Relaxed structures: MgCuZn4O6

The amount of Al in MgCuZn4O6 was varied, by putting it in place of one Zn atom (site 4 of 4) in cells of 36 and 12 atoms. In each cell the atoms and the lattice relaxed.

Al substituting for Zn (site 4 of 4) in MgCuZn4O6 (P3m1), 8.33% Al, spin-polarized, relaxed in PBE (VASP):
{"group": "P31m", "cell": {"a": 5.673, "c": 15.789}, "sites": [["Al", "1a", 0, 0, 0.1681], ["Cu", "3c", 0, 0.3288, 0.0008], ["Mg", "3c", 0, 0.3309, 0.3368], ["O", "1a", 0, 0, 0.0563], ["O", "1a", 0, 0, 0.3721], ["O", "1a", 0, 0, 0.7032], ["O", "2b", "1/3", "2/3", 0.0417], ["O", "2b", "1/3", "2/3", 0.3681], ["O", "2b", "1/3", "2/3", 0.7045], ["O", "3c", 0, 0.3031, 0.2082], ["O", "3c", 0, 0.3324, 0.8715], ["O", "3c", 0, 0.3349, 0.5364], ["Zn", "1a", 0, 0, 0.5007], ["Zn", "1a", 0, 0, 0.8333], ["Zn", "2b", "1/3", "2/3", 0.164], ["Zn", "2b", "1/3", "2/3", 0.4984], ["Zn", "2b", "1/3", "2/3", 0.8348], ["Zn", "3c", 0, 0.3344, 0.6668]]}

Al substituting for Zn (site 4 of 4) in MgCuZn4O6 (P3m1), 25% Al, spin-polarized, relaxed in PBE (VASP) (doubtful: the cells may differ in a second way, such as a distortion that only some of them made, so their differences needn't come from the stated change):
12
Lattice="3.3116 -0.0028 0.1773 -1.6582 2.8721 0.0004 0.8434 0.4889 15.3025" pbc="T T T"
O 0.673 2.321 2.093
Zn 2.305 1.348 2.613
O 2.192 1.282 4.737
Zn 0.511 2.227 5.131
O 0.397 2.158 7.277
Zn 2.032 1.187 7.749
O 1.918 1.121 9.886
Mg 0.245 2.07 10.131
O 0.132 2.005 12.256
Al 1.758 1.029 12.881
O 1.664 0.974 14.601
Cu 1.628 2.867 15.304
